Relaxed structures: WMoN2

In WMoN2, a fraction x of the Mo atoms was replaced by Cr. Every composition used one cell of 12 atoms with 3 of these sites, and the atoms and the lattice relaxed.

WCrN2 (R3), unstable to distortion according to a learned potential, relaxed in PBEsol:
{"group": "R3", "cell": {"a": 4.789, "c": 16.292}, "sites": [["Cr", "3a", 0, 0, 0.1708], ["Cr", "3a", 0, 0, 0.3324], ["Cr", "3a", 0, 0, 0.6655], ["N", "9b", 0.0028, 0.6689, 0.4141], ["N", "9b", 0.0057, 0.327, 0.2519], ["W", "3a", 0, 0, 0.0015], ["W", "3a", 0, 0, 0.4996], ["W", "3a", 0, 0, 0.832]]}
